Relaxed structures: AgSn2

Films of AgSn2 with (111) faces were cut to different thicknesses. Each has the bulk's composition, and bare surfaces. The in-plane lattice was held at the bulk's, and all atoms relaxed.

The (111) surface of AgSn2 (Fm-3m), 3.9 Å film, relaxed in PBE (GPAW):
3
Lattice="4.8041 0 0 -2.4021 4.1605 0 0 0 14.9648" pbc="T T F"
Sn 0 0 6.624
Ag 0 2.774 7.482
Sn 2.402 1.387 8.341

The (111) surface of AgSn2 (Fm-3m), 7.9 Å film, relaxed in PBE (GPAW):
6
Lattice="4.8041 0 0 -2.4021 4.1605 0 0 0 18.8945" pbc="T T F"
Sn 0 0 6.584
Ag 0 2.774 7.622
Sn 2.402 1.387 8.282
Sn 0 2.774 10.613
Ag 2.402 1.387 11.272
Sn 0 0 12.31

The (111) surface of AgSn2 (Fm-3m), 11.8 Å film, relaxed in PBE (GPAW):
9
Lattice="4.8041 0 0 -2.4021 4.1605 0 0 0 22.8241" pbc="T T F"
Sn 0 0 6.636
Ag 0 2.774 7.588
Sn 2.402 1.387 8.385
Sn 0 2.774 10.556
Ag 2.402 1.387 11.412
Sn 0 0 12.268
Sn 2.402 1.387 14.439
Ag 0 0 15.236
Sn 0 2.774 16.188

The (111) surface of AgSn2 (Fm-3m), 15.7 Å film, relaxed in PBE (GPAW):
12
Lattice="4.8041 0 0 -2.4021 4.1605 0 0 0 26.7538" pbc="T T F"
Sn 0 0 6.613
Ag 0 2.774 7.601
Sn 2.402 1.387 8.413
Sn 0 2.774 10.565
Ag 2.402 1.387 11.406
Sn 0 0 12.379
Sn 2.402 1.387 14.375
Ag 0 0 15.347
Sn 0 2.774 16.189
Sn 0 0 18.34
Ag 0 2.774 19.153
Sn 2.402 1.387 20.141
